Relaxed structures: Mg6Ti2NbPb3

In Mg6Ti2NbPb3, every Ti atom was replaced by V or Zr. Each began in the structure of Mg6Ti2NbPb3, and the atoms and the lattice relaxed within its symmetry.

Mg6Ti2NbPb3 (C2/m), relaxed in MS-B86bl (VASP):
{"group": "C2/m", "cell": {"a": 10.803, "b": 6.097, "c": 7.578, "beta": 91.71}, "sites": [["Mg", "4e", 0.25, 0.25, 0], ["Mg", "8j", 0.0824, 0.2482, 0.6686], ["Nb", "2a", 0, 0, 0], ["Pb", "2b", 0, 0.5, 0], ["Pb", "4i", 0.1686, 0, 0.3358], ["Ti", "4i", 0.1647, 0.5, 0.3351]]}

Mg6Ti2NbPb3 (C2/m), relaxed in r2SCAN+rVV10 (our DFT code):
{"group": "C2/m", "cell": {"a": 10.688, "b": 6.059, "c": 7.513, "beta": 91.41}, "sites": [["Mg", "4e", 0.25, 0.25, 0], ["Mg", "8j", 0.0825, 0.2482, 0.668], ["Nb", "2a", 0, 0, 0], ["Pb", "2b", 0, 0.5, 0], ["Pb", "4i", 0.1694, 0, 0.3369], ["Ti", "4i", 0.1645, 0.5, 0.3319]]}

Mg6NbV2Pb3 (C2/m), spin-polarized, relaxed in PBEsol (our DFT code):
{"group": "C2/m", "cell": {"a": 10.647, "b": 6.031, "c": 7.476, "beta": 91.6}, "sites": [["Mg", "4e", 0.25, 0.25, 0], ["Mg", "8j", 0.082, 0.2497, 0.666], ["Nb", "2a", 0, 0, 0], ["Pb", "2b", 0, 0.5, 0], ["Pb", "4i", 0.1701, 0, 0.3398], ["V", "4i", 0.1676, 0.5, 0.3282]]}

Mg6NbV2Pb3 (C2/m), spin-polarized, relaxed in r2SCAN+rVV10 (our DFT code):
{"group": "C2/m", "cell": {"a": 10.642, "b": 6.146, "c": 7.483, "beta": 90.62}, "sites": [["Mg", "4e", 0.25, 0.25, 0], ["Mg", "8j", 0.083, 0.2496, 0.6668], ["Nb", "2a", 0, 0, 0], ["Pb", "2b", 0, 0.5, 0], ["Pb", "4i", 0.1684, 0, 0.3365], ["V", "4i", 0.1669, 0.5, 0.3335]]}

Mg6NbV2Pb3 (C2/m), spin-polarized, relaxed in HSE06 (our DFT code):
{"group": "C2/m", "cell": {"a": 10.713, "b": 6.18, "c": 7.521, "beta": 90.79}, "sites": [["Mg", "4e", 0.25, 0.25, 0], ["Mg", "8j", 0.0831, 0.2488, 0.668], ["Nb", "2a", 0, 0, 0], ["Pb", "2b", 0, 0.5, 0], ["Pb", "4i", 0.1675, 0, 0.3347], ["V", "4i", 0.1663, 0.5, 0.3361]]}

Mg6Zr2NbPb3 (C2/m), relaxed in PBEsol (our DFT code):
{"group": "C2/m", "cell": {"a": 10.827, "b": 6.142, "c": 7.599, "beta": 91.43}, "sites": [["Mg", "4e", 0.25, 0.25, 0], ["Mg", "8j", 0.0821, 0.2469, 0.6716], ["Nb", "2a", 0, 0, 0], ["Pb", "2b", 0, 0.5, 0], ["Pb", "4i", 0.1668, 0, 0.3307], ["Zr", "4i", 0.1652, 0.5, 0.3366]]}

Mg6Zr2NbPb3 (C2/m), relaxed in MS-B86bl (VASP):
{"group": "C2/m", "cell": {"a": 10.951, "b": 6.195, "c": 7.673, "beta": 91.6}, "sites": [["Mg", "4e", 0.25, 0.25, 0], ["Mg", "8j", 0.0821, 0.2468, 0.6719], ["Nb", "2a", 0, 0, 0], ["Pb", "2b", 0, 0.5, 0], ["Pb", "4i", 0.1669, 0, 0.3305], ["Zr", "4i", 0.1651, 0.5, 0.3364]]}

Mg6Zr2NbPb3 (C2/m), relaxed in r2SCAN+rVV10 (our DFT code):
{"group": "C2/m", "cell": {"a": 10.845, "b": 6.166, "c": 7.62, "beta": 91.2}, "sites": [["Mg", "4e", 0.25, 0.25, 0], ["Mg", "8j", 0.0822, 0.2466, 0.672], ["Nb", "2a", 0, 0, 0], ["Pb", "2b", 0, 0.5, 0], ["Pb", "4i", 0.1672, 0, 0.3311], ["Zr", "4i", 0.1649, 0.5, 0.3361]]}

Mg6Zr2NbPb3 (C2/m), relaxed in HSE06 (our DFT code):
{"group": "C2/m", "cell": {"a": 10.886, "b": 6.158, "c": 7.63, "beta": 91.62}, "sites": [["Mg", "4e", 0.25, 0.25, 0], ["Mg", "8j", 0.0822, 0.2466, 0.6723], ["Nb", "2a", 0, 0, 0], ["Pb", "2b", 0, 0.5, 0], ["Pb", "4i", 0.1674, 0, 0.3307], ["Zr", "4i", 0.1646, 0.5, 0.3354]]}

Mg6NbV2Pb3 (C2/m), held on the lattice of Mg6Ti2NbPb3, spin-polarized, relaxed in r2SCAN (our DFT code):
{"group": "C2/m", "cell": {"a": 10.725, "b": 6.079, "c": 7.538, "beta": 91.42}, "sites": [["Mg", "4e", 0.25, 0.25, 0], ["Mg", "8j", 0.0827, 0.2497, 0.6669], ["Nb", "2a", 0, 0, 0], ["Pb", "2b", 0, 0.5, 0], ["Pb", "4i", 0.1686, 0, 0.3369], ["V", "4i", 0.1671, 0.5, 0.3335]]}

Mg6NbV2Pb3 (C2/m), held on the lattice of Mg6Ti2NbPb3, spin-polarized, relaxed in PBEsol (our DFT code):
{"group": "C2/m", "cell": {"a": 10.682, "b": 6.041, "c": 7.496, "beta": 91.65}, "sites": [["Mg", "4e", 0.25, 0.25, 0], ["Mg", "8j", 0.0819, 0.2497, 0.666], ["Nb", "2a", 0, 0, 0], ["Pb", "2b", 0, 0.5, 0], ["Pb", "4i", 0.1701, 0, 0.3398], ["V", "4i", 0.1678, 0.5, 0.3281]]}

Mg6NbV2Pb3 (C2/m), held on the lattice of Mg6Ti2NbPb3, spin-polarized, relaxed in r2SCAN+rVV10 (our DFT code):
{"group": "C2/m", "cell": {"a": 10.689, "b": 6.059, "c": 7.513, "beta": 91.41}, "sites": [["Mg", "4e", 0.25, 0.25, 0], ["Mg", "8j", 0.0828, 0.2497, 0.6668], ["Nb", "2a", 0, 0, 0], ["Pb", "2b", 0, 0.5, 0], ["Pb", "4i", 0.1686, 0, 0.337], ["V", "4i", 0.1669, 0.5, 0.3333]]}

Mg6NbV2Pb3 (C2/m), held on the lattice of Mg6Ti2NbPb3, spin-polarized, relaxed in HSE06 (our DFT code):
{"group": "C2/m", "cell": {"a": 10.722, "b": 6.049, "c": 7.526, "beta": 91.76}, "sites": [["Mg", "4e", 0.25, 0.25, 0], ["Mg", "8j", 0.083, 0.249, 0.6679], ["Nb", "2a", 0, 0, 0], ["Pb", "2b", 0, 0.5, 0], ["Pb", "4i", 0.1677, 0, 0.3354], ["V", "4i", 0.166, 0.5, 0.3357]]}
